Relaxed structures: MgSiN2

In MgSiN2, one N atom in 18 (4-fold site) was replaced by C or S. All runs used one cell of 36 atoms, in which the atoms and the lattice relaxed.

C substituting for N (4-fold site) in MgSiN2 (P3m1), 1 in 18, spin-polarized, relaxed in PBE:
{"group": "R3m", "cell": {"a": 9.322, "c": 16.037}, "sites": [["C", "3a", 0, 0, 0.7199], ["Mg", "9b", 0.2196, 0.4392, 0.3327], ["Mg", "9b", 0.2214, 0.4428, 0.6713], ["Mg", "9b", 0.2219, 0.111, 0.3367], ["N", "3a", 0, 0, 0.0537], ["N", "3a", 0, 0, 0.3871], ["N", "9b", 0.2204, 0.4409, 0.5353], ["N", "9b", 0.2216, 0.4432, 0.198], ["N", "9b", 0.222, 0.4441, 0.8658], ["N", "18c", 0.0005, 0.3345, 0.0541], ["Si", "3a", 0, 0, 0.1565], ["Si", "3a", 0, 0, 0.49], ["Si", "3a", 0, 0, 0.8276], ["Si", "18c", 0.001, 0.3336, 0.4903]]}
